Crystal record: La3Co4Ga4 (Immm)

The starting structure is that of Pr3Cu4Sn4 (Immm), with Cu replaced by Co, Sn replaced by Ga, and Pr replaced by La.

VASP relaxed the atoms and the lattice in PBE, with PBE PAW potentials (Co, Ga_d, La), a 520 eV cutoff, Gaussian smearing of 0.1 eV and 6×6×6 k-points along the computed cell's own vectors. The spins are collinear and spin–orbit coupling is left out, so no moment has an orbital part. An atom's moment is the part within a sphere round it, so the atoms' moments needn't add up to the cell's. In a test, such moments on V to Ni lay typically 0.2 to 0.4 μB from measured ordered moments. In a test, a search of spin orders like the one below ended with antiparallel spins for three in four known antiferromagnets, and with parallel ones for seven in eight ferromagnets.

Computing times, on virtual CPUs of a shared server
Method | k-points | Work | Runs | Total CPU time
PBE (VASP) | 6×6×6 | 1 cell of 11 atoms, relaxed | 7 | 16 h
A total includes any relaxation, mostly from another method's geometry, and further runs for band edges, spin states, other properties or references, whose cells and meshes can differ.

A machine-learned potential finds that the relaxed structure, once disturbed, distorts and gains about 46 meV per atom or more. The PBE formation energy is against the pure elements, each relaxed by the same method, and has no fitted corrections. In a test on known compounds, such values lay typically 0.05 eV per atom from measured enthalpies, and over 0.18 in one case of ten. It doesn't show whether the crystal is stable against other compounds.

The crystal is orthorhombic, Immm (No. 71), with a = 4.518 Å, b = 6.547 Å, c = 14.309 Å. These and the sites are of the conventional cell, and the computed one has 11 atoms.

Element | Site | Position | Spin moment in PBE (μB)
Co | 8l | 0, 0.1751, 0.3335 | 1.11
Ga | 4h | 1/2, 0.1915, 0 | −0.01
Ga | 4j | 0, 1/2, 0.2144 | −0.04
La | 2d | 0, 1/2, 0 | −0.06
La | 4i | 0, 0, 0.1402 | −0.06

Net spin moment of the 11-atom cell: PBE gives 3.87 μB
Formation energy: PBE gives −0.291 eV/atom
Volume: PBE gives 19.24 Å³ per atom

In PBE the state given has parallel spins, and no gap or one of under 0.1 eV. Its spins started with sizes of 2.5 μB on Co. The crystal was first relaxed from a start with parallel spins, and two other patterns of signs were then tried at that geometry. The first state is the one given. The nearest other had antiparallel spins that cancel, and lay 8 meV per atom of Co above it. So small a difference leaves the true order open. The relaxation kept the symmetry of the atoms and their starting spins. Any distortions of under 0.02 Å were then averaged out.